Relaxed structures: PbCd2S3

Films of PbCd2S3 with (100) faces were cut to different thicknesses. Each has the bulk's composition, and bare surfaces. Indices refer to the conventional cell of the ordered crystal (Imm2). The in-plane lattice was held at the bulk's, and all atoms relaxed.

The (100) surface of PbCd2S3 (Imm2), 4.2 Å film, relaxed in PBEsol (GPAW):
12
Lattice="6.0166 0 0 0 13.1259 0 0 0 15.092" pbc="T T F"
Pb 3.137 6.563 6.059
S 1.719 4.279 6.488
S 1.719 8.847 6.488
S 1.531 0 6.777
Cd 2.716 2.13 7.234
Cd 2.716 10.996 7.234
Cd 5.724 4.433 7.858
Cd 5.724 8.693 7.858
S 4.539 6.563 8.315
S 4.727 2.284 8.604
S 4.727 10.842 8.604
Pb 0.128 0 9.033

The (100) surface of PbCd2S3 (Imm2), 6.3 Å film, relaxed in PBEsol (GPAW):
18
Lattice="6.0166 0 0 0 13.1259 0 0 0 17.1839" pbc="T T F"
Pb 3.175 6.563 6.235
S 1.765 0 6.474
S 1.52 4.414 6.489
S 1.52 8.712 6.489
Cd 2.679 2.268 6.955
Cd 2.679 10.858 6.955
Pb 5.967 0 8.592
S 4.576 2.514 8.592
Cd 0.138 4.565 8.592
S 4.558 6.563 8.592
Cd 0.138 8.561 8.592
S 4.576 10.612 8.592
Cd 2.679 2.268 10.229
Cd 2.679 10.858 10.229
S 1.765 0 10.71
S 1.52 4.414 10.695
S 1.52 8.712 10.695
Pb 3.175 6.563 10.949

The (100) surface of PbCd2S3 (Imm2), 8.4 Å film, relaxed in PBEsol (GPAW):
24
Lattice="6.0166 0 0 0 13.1259 0 0 0 19.2759" pbc="T T F"
Pb 3.246 6.563 6.264
S 1.707 0 6.505
S 1.56 4.432 6.496
S 1.56 8.694 6.496
Cd 2.603 2.256 7.056
Cd 2.603 10.869 7.056
Cd 0.114 4.461 8.53
Cd 0.114 8.664 8.53
Pb 5.888 0 8.553
S 4.501 2.496 8.626
S 4.693 6.563 8.595
S 4.501 10.63 8.626
S 1.685 0 10.681
Cd 3.123 2.102 10.746
S 1.493 4.067 10.65
Pb 2.88 6.563 10.723
S 1.493 9.058 10.65
Cd 3.123 11.024 10.746
Cd 5.611 4.307 12.22
Cd 5.611 8.819 12.22
S 4.569 2.131 12.78
S 4.715 6.563 12.77
S 4.569 10.995 12.78
Pb 0.238 0 13.012
